Relaxed structures: Cu

Films of Cu with (001) faces were cut to different thicknesses. Each has the bulk's composition, and bare surfaces. The in-plane lattice was held at the bulk's, and all atoms relaxed.

The (001) surface of Cu (Fm-3m), 3.6 Å film, relaxed in PBE (VASP):
2
Lattice="2.5686 0 0 0 2.5686 0 0 0 14.8092" pbc="T T F"
Cu 1.284 1.284 6.543
Cu 0 0 8.266

The (001) surface of Cu (Fm-3m), 7.2 Å film, relaxed in PBE (VASP):
4
Lattice="2.5686 0 0 0 2.5686 0 0 0 18.4276" pbc="T T F"
Cu 1.284 1.284 6.528
Cu 0 0 8.296
Cu 1.284 1.284 10.131
Cu 0 0 11.899

The (001) surface of Cu (Fm-3m), 14.5 Å film, relaxed in PBE (VASP):
8
Lattice="2.5686 0 0 0 2.5686 0 0 0 25.6643" pbc="T T F"
Cu 1.284 1.284 6.507
Cu 0 0 8.271
Cu 1.284 1.284 10.098
Cu 0 0 11.921
Cu 1.284 1.284 13.743
Cu 0 0 15.567
Cu 1.284 1.284 17.393
Cu 0 0 19.157
